Relaxed structures: Mn2Ir2Co2GaSi

In Mn2Ir2Co2GaSi, every Mn atom was replaced by Cr or Fe. Each began in the structure of Mn2Ir2Co2GaSi, and the atoms and the lattice relaxed within its symmetry.

Mn2Ir2Co2GaSi (P-4m2), spin-polarized, relaxed in LDA:
{"group": "P-4m2", "cell": {"a": 4.07, "c": 5.799}, "sites": [["Co", "2g", 0, 0.5, 0.2568], ["Ga", "1b", 0.5, 0.5, 0], ["Ir", "2g", 0, 0.5, 0.7389], ["Mn", "1a", 0, 0, 0], ["Mn", "1c", 0.5, 0.5, 0.5], ["Si", "1d", 0, 0, 0.5]]}

Cr2Ir2Co2GaSi (P-4m2), spin-polarized, relaxed in LDA (doubtful):
{"group": "P-4m2", "cell": {"a": 4.059, "c": 5.854}, "sites": [["Co", "2g", 0, 0.5, 0.2587], ["Cr", "1a", 0, 0, 0], ["Cr", "1c", 0.5, 0.5, 0.5], ["Ga", "1b", 0.5, 0.5, 0], ["Ir", "2g", 0, 0.5, 0.7378], ["Si", "1d", 0, 0, 0.5]]}

Cr2Ir2Co2GaSi (P-4m2), spin-polarized, relaxed in r2SCAN (doubtful):
{"group": "P-4m2", "cell": {"a": 4.116, "c": 5.949}, "sites": [["Co", "2g", 0, 0.5, 0.2582], ["Cr", "1a", 0, 0, 0], ["Cr", "1c", 0.5, 0.5, 0.5], ["Ga", "1b", 0.5, 0.5, 0], ["Ir", "2g", 0, 0.5, 0.7363], ["Si", "1d", 0, 0, 0.5]]}

Fe2Ir2Co2GaSi (P-4m2), spin-polarized, relaxed in LDA (doubtful):
{"group": "P-4m2", "cell": {"a": 3.814, "c": 6.497}, "sites": [["Co", "2g", 0, 0.5, 0.2641], ["Fe", "1a", 0, 0, 0], ["Fe", "1c", 0.5, 0.5, 0.5], ["Ga", "1b", 0.5, 0.5, 0], ["Ir", "2g", 0, 0.5, 0.7382], ["Si", "1d", 0, 0, 0.5]]}
